Relaxed structures: Y2Si2O7

The amount of Ag in Y2Si2O7 was varied, by putting it in place of one Y atom in cells of 33 and 22 atoms. In each cell the atoms and the lattice relaxed.

Ag substituting for Y in Y2Si2O7 (C2/m), 16.7% Ag, spin-polarized, relaxed in HSE06:
{"group": "C2", "cell": {"a": 12.736, "b": 8.935, "c": 7.467, "beta": 94.94}, "sites": [["Ag", "2b", 0, 0.3481, 0.5], ["O", "2a", 0, 0.1736, 0], ["O", "4c", 0.0022, 0.5116, 0.7249], ["O", "4c", 0.0049, 0.8115, 0.2702], ["O", "4c", 0.0551, 0.1654, 0.6742], ["O", "4c", 0.1105, 0.6628, 0.9904], ["O", "4c", 0.1581, 0.319, 0.4062], ["O", "4c", 0.1614, 0.0174, 0.397], ["O", "4c", 0.1697, 0.0181, 0.9318], ["O", "4c", 0.1727, 0.3173, 0.9384], ["O", "4c", 0.1732, 0.6808, 0.6707], ["O", "4c", 0.2222, 0.6659, 0.3399], ["Si", "4c", 0.0681, 0.6643, 0.7788], ["Si", "4c", 0.1026, 0.17, 0.884], ["Si", "4c", 0.2281, 0.1678, 0.4535], ["Y", "2b", 0, 0.9711, 0.5], ["Y", "4c", 0.1625, 0.4724, 0.1718], ["Y", "4c", 0.1658, 0.8595, 0.1632]]}

Ag substituting for Y in Y2Si2O7 (C2/m), 16.7% Ag, spin-polarized, relaxed in PBEsol:
{"group": "C2", "cell": {"a": 12.73, "b": 8.91, "c": 7.474, "beta": 94.78}, "sites": [["Ag", "2b", 0, 0.3498, 0.5], ["O", "2a", 0, 0.1746, 0], ["O", "4c", 0.0015, 0.5105, 0.7281], ["O", "4c", 0.0053, 0.8133, 0.2692], ["O", "4c", 0.0566, 0.1638, 0.6725], ["O", "4c", 0.1104, 0.6633, 0.9931], ["O", "4c", 0.1589, 0.3207, 0.4066], ["O", "4c", 0.161, 0.0159, 0.3979], ["O", "4c", 0.1706, 0.0167, 0.9318], ["O", "4c", 0.1732, 0.6805, 0.6709], ["O", "4c", 0.1736, 0.3185, 0.9374], ["O", "4c", 0.2218, 0.6655, 0.3378], ["Si", "4c", 0.0677, 0.6647, 0.7806], ["Si", "4c", 0.1032, 0.1699, 0.8831], ["Si", "4c", 0.2278, 0.1675, 0.4551], ["Y", "2b", 0, 0.9707, 0.5], ["Y", "4c", 0.1627, 0.4713, 0.1712], ["Y", "4c", 0.1658, 0.8603, 0.1641]]}

Ag substituting for Y in Y2Si2O7 (C2/m), 16.7% Ag, spin-polarized, relaxed in r2SCAN:
{"group": "C2", "cell": {"a": 12.742, "b": 8.931, "c": 7.495, "beta": 95.13}, "sites": [["Ag", "2b", 0, 0.3496, 0.5], ["O", "2a", 0, 0.1752, 0], ["O", "4c", 0.002, 0.5116, 0.7273], ["O", "4c", 0.0047, 0.812, 0.2691], ["O", "4c", 0.0552, 0.1646, 0.6746], ["O", "4c", 0.1109, 0.6631, 0.9908], ["O", "4c", 0.1593, 0.3191, 0.4064], ["O", "4c", 0.1616, 0.0171, 0.3982], ["O", "4c", 0.1695, 0.0181, 0.9315], ["O", "4c", 0.1729, 0.3175, 0.9369], ["O", "4c", 0.1729, 0.6798, 0.6707], ["O", "4c", 0.2214, 0.6656, 0.34], ["Si", "4c", 0.0682, 0.6645, 0.7798], ["Si", "4c", 0.1022, 0.1703, 0.8837], ["Si", "4c", 0.2288, 0.1674, 0.454], ["Y", "2b", 0, 0.9706, 0.5], ["Y", "4c", 0.1627, 0.4713, 0.1713], ["Y", "4c", 0.1658, 0.8603, 0.1639]]}

Ag substituting for Y in Y2Si2O7 (C2/m), 16.7% Ag, spin-polarized, relaxed in r2SCAN+D3(BJ)-ATM:
{"group": "C2", "cell": {"a": 12.711, "b": 8.902, "c": 7.489, "beta": 95.15}, "sites": [["Ag", "2b", 0, 0.3499, 0.5], ["O", "2a", 0, 0.1745, 0], ["O", "4c", 0.0023, 0.5111, 0.7274], ["O", "4c", 0.0047, 0.8122, 0.2685], ["O", "4c", 0.0549, 0.1646, 0.6742], ["O", "4c", 0.111, 0.6629, 0.9912], ["O", "4c", 0.1592, 0.3199, 0.4077], ["O", "4c", 0.1617, 0.0169, 0.3986], ["O", "4c", 0.1696, 0.0175, 0.9306], ["O", "4c", 0.1728, 0.3177, 0.9365], ["O", "4c", 0.1732, 0.6806, 0.6711], ["O", "4c", 0.2211, 0.6656, 0.3398], ["Si", "4c", 0.0684, 0.6645, 0.7802], ["Si", "4c", 0.1022, 0.1701, 0.8831], ["Si", "4c", 0.2288, 0.1677, 0.4545], ["Y", "2b", 0, 0.9699, 0.5], ["Y", "4c", 0.1626, 0.4707, 0.1715], ["Y", "4c", 0.1658, 0.8608, 0.1639]]}

Ag substituting for Y in Y2Si2O7 (C2/m), 25% Ag, spin-polarized, relaxed in HSE06:
22
Lattice="-6.7966 0 -0.0008 2.4501 -4.4534 4.6334 2.4501 4.4534 4.6334" pbc="T T T"
O -2.833 0.024 1.332
Si -5.642 -0.013 1.907
O -0.428 -0.163 2.265
Si -1.98 -0.008 2.729
O -4.851 0.04 3.313
O 1.062 -3.126 3.608
O -2.333 -1.301 3.645
O -2.264 1.376 3.552
O 0.969 3.089 3.597
Y -0.948 -2.729 4.633
Y 2.45 -1.707 4.633
Y 2.45 1.765 4.633
Ag -0.948 2.836 4.633
O 0.437 -1.301 5.621
O -2.959 -3.126 5.658
O 0.368 1.376 5.714
O -2.866 3.089 5.669
O 2.954 0.04 5.953
Si 0.084 -0.008 6.537
O -1.469 -0.163 7.001
Si 3.746 -0.013 7.36
O 0.937 0.024 7.934

Ag substituting for Y in Y2Si2O7 (C2/m), 25% Ag, spin-polarized, relaxed in PBEsol:
22
Lattice="-6.7907 0 -0.0059 2.4514 -4.444 4.6491 2.4514 4.444 4.6491" pbc="T T T"
O -2.841 0.037 1.339
Si -5.624 -0.011 1.916
O -0.422 -0.159 2.293
Si -1.989 -0.01 2.74
O -4.825 0.042 3.33
O 1.058 -3.108 3.618
O -2.284 1.377 3.572
O 0.977 3.07 3.598
O -2.339 -1.315 3.656
Y -0.944 -2.724 4.646
Y 2.451 -1.712 4.649
Y 2.451 1.771 4.649
Ag -0.944 2.82 4.646
O 0.451 -1.315 5.637
O -2.946 -3.108 5.674
O 0.396 1.377 5.72
O -2.865 3.07 5.694
O 2.937 0.042 5.962
Si 0.101 -0.01 6.552
O -1.466 -0.159 7
Si 3.736 -0.011 7.376
O 0.953 0.037 7.953

Ag substituting for Y in Y2Si2O7 (C2/m), 25% Ag, spin-polarized, relaxed in r2SCAN:
22
Lattice="-6.8249 0 -0.0106 2.467 -4.4535 4.6401 2.467 4.4535 4.6401" pbc="T T T"
O -2.835 0.032 1.331
Si -5.665 -0.012 1.91
O -0.425 -0.156 2.282
Si -1.987 -0.01 2.726
O -4.867 0.039 3.313
O 1.069 -3.126 3.604
O -2.344 -1.306 3.637
O -2.283 1.372 3.55
O 0.987 3.088 3.587
Y -0.945 -2.726 4.635
Y 2.467 -1.717 4.64
Y 2.467 1.774 4.64
Ag -0.945 2.826 4.635
O 0.453 -1.306 5.632
O -2.96 -3.126 5.665
O 0.393 1.372 5.719
O -2.878 3.088 5.682
O 2.977 0.039 5.956
Si 0.096 -0.01 6.544
O -1.466 -0.156 6.988
Si 3.775 -0.012 7.359
O 0.944 0.032 7.938

Ag substituting for Y in Y2Si2O7 (C2/m), 25% Ag, spin-polarized, relaxed in r2SCAN+D3(BJ)-ATM:
22
Lattice="-6.8163 0 -0.0154 2.4671 -4.4379 4.6321 2.4671 4.4379 4.6321" pbc="T T T"
O -2.83 0.032 1.322
Si -5.654 -0.013 1.905
O -0.422 -0.164 2.273
Si -1.983 -0.009 2.715
O -4.858 0.042 3.307
O -2.276 1.372 3.538
O 1.068 -3.113 3.596
O -2.342 -1.302 3.626
O 0.98 3.071 3.575
Y -0.941 -2.71 4.624
Y 2.467 -1.714 4.632
Y 2.467 1.776 4.632
Ag -0.941 2.814 4.624
O 0.46 -1.302 5.623
O -2.95 -3.113 5.653
O 0.394 1.372 5.711
O -2.862 3.071 5.674
O 2.976 0.042 5.942
Si 0.101 -0.009 6.534
O -1.46 -0.164 6.976
Si 3.772 -0.013 7.344
O 0.948 0.032 7.926
